Relaxed structures: Sc4AuSe3

One point defect at a time was put into Sc4AuSe3: Se-on-Sc antisite (next to 1 Au and 5 Se); Au vacancy; H interstitial. The perfect cell has 32 atoms. Its lattice was held, and the atoms relaxed.

Sc4AuSe3 (P2/c), relaxed in PBEsol:
{"group": "P2/c", "cell": {"a": 6.762, "b": 7.671, "c": 6.539, "beta": 109.41}, "sites": [["Au", "2e", 0, 0.1165, 0.25], ["Sc", "4g", 0.2454, 0.3721, 0.5003], ["Sc", "4g", 0.2569, 0.1305, 0.0006], ["Se", "2e", 0, 0.3771, 0.75], ["Se", "2f", 0.5, 0.1255, 0.75], ["Se", "2f", 0.5, 0.3817, 0.25]]}

A neutral Se-on-Sc antisite (next to 1 Au and 5 Se) in Sc4AuSe3 (P2/c), 32-atom cell, relaxed in r2SCAN:
32
Lattice="4.6512 0 6.2565 -2.1937 7.7884 6.245 -2.1937 -7.7884 6.245" pbc="T T T"
Se -0.118 2.003 2.493
Sc 0.484 -0.689 3.139
Se -1.592 -4.785 4.75
Au -1.645 -0.854 4.819
Se 1.851 1.001 4.854
Sc 2.638 -1.297 6.079
Sc -0.554 -2.828 6.329
Sc -0.431 1.077 6.292
Sc -0.479 5.004 6.282
Au 4.253 0.405 6.93
Au -2.736 0.911 7.835
Se 0.763 -4.741 7.88
Se 0.704 -0.936 7.897
Se 0.748 3.009 7.868
Se -2.76 4.887 7.88
Sc -1.624 2.815 9.344
Sc 2.106 1.058 9.371
Sc 1.908 4.977 9.432
Sc 1.879 -2.803 9.513
Sc -1.551 -0.999 9.454
Se -0.541 4.723 10.818
Se -0.251 1.023 10.863
Se -0.407 -2.95 11.016
Au -3.803 -0.897 10.987
Se 2.932 3.086 11.126
Sc 0.698 -0.963 12.507
Sc -2.344 1.122 12.452
Sc 0.775 2.884 12.607
Sc 0.886 -4.84 12.665
Se 1.863 -2.766 14.098
Se -1.536 -0.895 14.145
Sc -0.353 1.047 15.719

A neutral Se-on-Sc antisite (next to 1 Au and 5 Se) in Sc4AuSe3 (P2/c), 32-atom cell, relaxed in PBEsol:
32
Lattice="4.5868 0 6.169 -2.1749 7.6714 6.1662 -2.1749 -7.6714 6.1662" pbc="T T T"
Se -0.071 1.952 2.523
Sc 0.511 -0.709 3.091
Se -1.573 -4.718 4.701
Au -1.646 -0.828 4.807
Se 1.845 0.995 4.768
Se -1.683 3.035 4.791
Sc 2.571 -1.294 6.031
Sc -0.363 1.099 6.211
Sc -0.53 -2.821 6.275
Sc -0.47 4.891 6.252
Au 4.165 0.467 6.811
Se 0.726 -4.674 7.812
Se 0.683 -0.899 7.805
Se 0.723 2.962 7.78
Se -2.741 4.835 7.779
Sc 2.062 1.063 9.233
Sc -1.642 2.778 9.228
Sc -1.529 -0.986 9.323
Sc 1.851 4.881 9.288
Sc 1.842 -2.79 9.366
Se -0.254 0.998 10.709
Se -0.565 4.659 10.661
Se -0.46 -2.949 10.819
Au -3.77 -0.889 10.866
Sc 0.594 -1.001 12.331
Sc -2.302 1.125 12.319
Sc 0.724 2.892 12.403
Sc 0.826 -4.694 12.458
Au 1.889 0.862 13.815
Se 1.84 -2.753 13.939
Se -1.528 -0.872 13.978
Sc -0.348 1.053 15.516

A neutral Au vacancy in Sc4AuSe3 (P2/c), 32-atom cell, relaxed in r2SCAN:
31
Lattice="4.6512 0 6.2565 -2.1937 7.7884 6.245 -2.1937 -7.7884 6.245" pbc="T T T"
Sc 0.572 -0.938 3.145
Se -1.646 -4.854 4.704
Se 1.777 0.98 4.69
Sc -0.515 -2.85 6.229
Sc 2.982 -0.938 6.234
Sc -0.53 4.915 6.21
Sc -0.469 0.978 6.257
Se 0.657 -4.827 7.806
Se -2.742 -2.999 7.806
Se 0.718 -0.977 7.816
Au -2.742 0.929 7.806
Se 0.704 2.961 7.818
Se -2.742 4.889 7.806
Sc -1.603 2.877 9.349
Sc -1.601 -4.935 9.372
Sc 1.891 -2.874 9.414
Sc -1.572 -1.004 9.367
Sc 1.867 0.967 9.385
Sc 1.876 4.938 9.395
Se -0.417 -2.988 10.935
Au -3.836 -0.916 10.929
Au 3.003 -0.916 10.94
Se -0.417 0.986 10.935
Se 3.007 2.935 10.92
Se -0.417 4.846 10.935
Sc 0.768 -4.935 12.497
Sc 0.739 -1.004 12.502
Sc -2.7 0.967 12.484
Sc 0.77 2.877 12.52
Se -1.551 -0.977 14.053
Sc -0.364 0.978 15.612

A neutral Au vacancy in Sc4AuSe3 (P2/c), 32-atom cell, relaxed in PBEsol:
31
Lattice="4.5868 0 6.169 -2.1749 7.6714 6.1662 -2.1749 -7.6714 6.1662" pbc="T T T"
Sc 0.59 -0.944 3.078
Se -1.632 -4.789 4.642
Se 1.75 0.954 4.626
Sc -0.508 -2.848 6.181
Sc 2.909 -0.944 6.174
Sc -0.424 0.999 6.172
Sc -0.524 4.804 6.157
Se 0.648 -4.756 7.7
Se -2.719 -2.933 7.708
Se 0.701 -0.955 7.71
Au -2.719 0.899 7.708
Se 0.676 2.916 7.718
Se -2.719 4.811 7.708
Sc -1.508 -1.021 9.24
Sc 1.832 4.824 9.238
Sc -1.598 -4.84 9.26
Sc 1.848 -2.867 9.261
Sc 1.795 0.979 9.253
Sc -1.593 2.873 9.264
Se -0.425 -2.95 10.792
Au -3.797 -0.893 10.774
Au 2.947 -0.893 10.811
Se -0.425 0.959 10.792
Se 2.957 2.883 10.776
Se -0.425 4.797 10.792
Sc 0.747 -4.84 12.324
Sc 0.657 -1.021 12.344
Sc -2.646 0.979 12.331
Sc 0.742 2.873 12.32
Se -1.551 -0.955 13.875
Sc -0.427 0.999 15.413

A neutral H interstitial in Sc4AuSe3 (P2/c), 32-atom cell, relaxed in r2SCAN:
33
Lattice="4.6512 0 6.2565 -2.1937 7.7884 6.245 -2.1937 -7.7884 6.245" pbc="T T T"
Sc 0.555 -0.978 3.122
Se 1.705 0.992 4.694
Sc -0.569 -2.867 6.206
Sc 2.932 -0.987 6.215
Sc -0.569 4.92 6.191
Sc -0.538 0.98 6.268
Se 0.621 -4.812 7.799
Se 0.682 -1.023 7.785
Au 4.055 0.927 7.798
Se 0.663 2.996 7.79
H -1.223 0.938 8.314
Sc -1.678 -4.922 9.332
Sc -1.587 -0.975 9.347
Sc -1.636 2.849 9.319
Sc 1.854 -2.882 9.399
Sc 1.804 0.974 9.361
Sc 1.843 4.929 9.392
Se 2.974 -4.849 10.916
Se -0.463 -2.985 10.909
Au 2.957 -0.925 10.943
Se 2.953 2.938 10.934
Se -0.47 4.824 10.904
Se -0.447 0.995 10.955
Sc 0.758 -4.92 12.501
Sc 0.684 -1.01 12.474
Sc -2.731 0.979 12.473
Sc 0.723 2.902 12.509
Se -1.577 -0.997 14.04
Au 1.72 0.928 14.035
Se 1.874 4.842 14.05
Se 1.869 -2.942 14.051
Sc -0.451 0.987 15.619
Au 0.796 -0.917 17.133

A neutral H interstitial in Sc4AuSe3 (P2/c), 32-atom cell, relaxed in PBEsol:
33
Lattice="4.5868 0 6.169 -2.1749 7.6714 6.1662 -2.1749 -7.6714 6.1662" pbc="T T T"
Sc 0.626 -1.01 3.083
Se 1.639 0.963 4.672
Sc -0.578 -2.838 6.138
Sc 2.919 -0.995 6.101
Sc -0.587 4.83 6.11
Sc -0.565 0.987 6.219
Se 0.711 -0.99 7.638
Se 0.579 -4.735 7.669
Se 0.633 2.953 7.667
Au 3.977 0.891 7.751
H -1.191 0.918 8.237
Sc 1.802 -2.883 9.229
Sc -1.437 -0.993 9.204
Sc 1.679 1.007 9.238
Sc -1.607 2.832 9.238
Sc 1.795 4.819 9.224
Sc -1.66 -4.804 9.253
Au 2.915 -0.889 10.739
Se 2.917 -4.786 10.761
Se -0.456 -2.941 10.787
Se -0.459 0.967 10.845
Se 2.891 2.882 10.783
Se -0.462 4.745 10.78
Sc 0.743 -4.82 12.317
Sc 0.651 -1.013 12.322
Sc -2.717 0.98 12.305
Sc 0.717 2.866 12.347
Se -1.58 -0.971 13.832
Se 1.841 -2.887 13.87
Se 1.844 4.777 13.872
Au 1.631 0.871 13.975
Sc -0.6 1.025 15.414
Au 0.809 -0.862 16.786
